Crystal record: GdRu6GaGe5 (P6mm)

The starting structure is that of LuMn6GaGe5 (P6mm), with Lu replaced by Gd, and Mn replaced by Ru.

Method
VASP relaxed the atoms and the lattice in PBE+U, with PBE PAW potentials (Ga_d, Ge_d, Ru_pv, Gd), a 520 eV cutoff, Gaussian smearing of 0.1 eV, U = 6 eV on Gd f and 6×6×3 k-points along the computed cell's own vectors. The spins are collinear and spin–orbit coupling is left out, so no moment has an orbital part. An atom's moment is the part within a sphere round it, so the atoms' moments needn't add up to the cell's. In a test, a search of spin orders like the one below ended with antiparallel spins for three in four known antiferromagnets, and with parallel ones for seven in eight ferromagnets.

Computing times, on virtual CPUs of a shared Intel Xeon server
Method | k-points | Work | Runs | Total CPU time
PBE+U (VASP) | 6×6×3 | 1 cell of 13 atoms, relaxed | 6 | 23 h
A total includes any relaxation, mostly from another method's geometry, and further runs for band edges, spin states, other properties or references, whose cells and meshes can differ.

A machine-learned potential finds that the relaxed structure, once disturbed, distorts and gains about 28 meV per atom or more. The PBE+U formation energy is against the pure elements, each relaxed by the same method, and has no fitted corrections. In a test on known compounds, such values lay typically 0.05 eV per atom from measured enthalpies, and over 0.18 in one case of ten. It doesn't show whether the crystal is stable against other compounds.

Results
Net spin moment of the 13-atom cell: PBE+U gives 6.92 μB
Formation energy: PBE+U gives −0.258 eV/atom
Volume: PBE+U gives 16.04 Å³ per atom

In PBE+U the state given has parallel spins, and no gap or one of under 0.1 eV. Its spins started with sizes of 7 μB on Gd. The crystal was first relaxed from a start with parallel spins, and two other patterns of signs were then tried at that geometry. The first state is the one given. The nearest other had antiparallel spins that cancel, and lay within 1 meV per atom of Gd of it, above or below. So small a difference leaves the true order open. The relaxation kept the symmetry of the atoms and their starting spins. Any distortions of under 0.02 Å were then averaged out.

Structure
The crystal is hexagonal (P6mm). Its 13-atom cell in POSCAR format:
GdRu6GaGe5
1.0
5.4748 0 0
-2.7374 4.7414 0
0 0 8.0354
Ga Ge Ru Gd
1 5 6 1
Direct
0 0 0.3517
0.6667 0.3333 0.9994
0.3333 0.6667 0.9994
0.6667 0.3333 0.4982
0.3333 0.6667 0.4982
0 0 0.6529
0 0.5 0.7495
0.5 0.5 0.7495
0.5 0 0.7495
0 0.5 0.2493
0.5 0.5 0.2493
0.5 0 0.2493
0 0 0.0036

Spin moments in μB, in the same order of atoms:
PBE+U: 0.00 0.00 0.00 0.00 0.00 0.00 −0.03 −0.03 −0.03 −0.05 −0.05 −0.05 6.89